Monoclinic In3GaAlP4As from first principles

This crystal was built from Ga4AlP4As (Cm; itself made from GaP by substitution) by replacing 75% of the Ga by In in an ordered pattern.

How was it computed?
VASP relaxed the cell in r2SCAN, with PBE PAW potentials (Al, P, Ga_d, As, In_d), a 450 eV cutoff, Gaussian smearing of 0.02 eV. That geometry also served for the hybrid B3LYP (VASP). A copy was also relaxed with PBEsol (VASP).

Computing times, on virtual CPUs of a shared Intel Xeon server
Method | k-points | One run
r2SCAN (VASP) | 7×7×7 | 2.8 min on 8 CPUs
PBEsol (VASP) | 7×7×7 | 3 min on 4 CPUs
B3LYP (VASP) | 4×4×4 | 12 min on 16 CPUs
One run is the wall time to compute the 10-atom cell from scratch, at fixed geometry with those k-points, plus any analysis of its bands, orbitals and charges, which differs between methods.

The formation energy's elemental references include orthorhombic P.

Where are the atoms?
Monoclinic, Cm (No. 8), with a = 13.534 Å, b = 4.066 Å, c = 9.976 Å, β = 119.5°
Al 2a (0.7980, 0, 0.208)
P 2a (0.8088, 0, 0.453), 2a (0.5918, 0, 0.654), 2a (0.3963, 0, 0.827), 2a (0.2112, 0, 0.072)
In 2a (0.9999, 0, 0.987), 2a (0.6050, 0, 0.407), 2a (0.2006, 0, 0.808)
Ga 2a (0.3989, 0, 0.592)
As 2a (0.9896, 0, 0.243)

What is known of its stability?
At 0 K, the machine-learned potential PET-OMat-S+D3(BJ) finds no imaginary vibration in a supercell of 80 atoms. Its r2SCAN energy of mixing from Ga4AlP4As and In4AlP4As in the Cm structure is +10 meV/atom.

What does the calculation predict?
Band gap (eV): r2SCAN gives 1.34, B3LYP gives 1.94, PBEsol gives 0.84
Formation energy (eV/atom): r2SCAN gives −0.451, PBEsol gives −0.291
Volume per atom (Å³): r2SCAN gives 23.89, PBEsol gives 23.68
Harmonic-mean electron mass (m_e): r2SCAN gives 0.103, PBEsol gives 0.075

In r2SCAN the gap is direct; the valence edge is mainly P p and As p; the conduction edge is mainly P s and In s. The tight-binding model GFN1-xTB has no result, as it failed a test of convergence.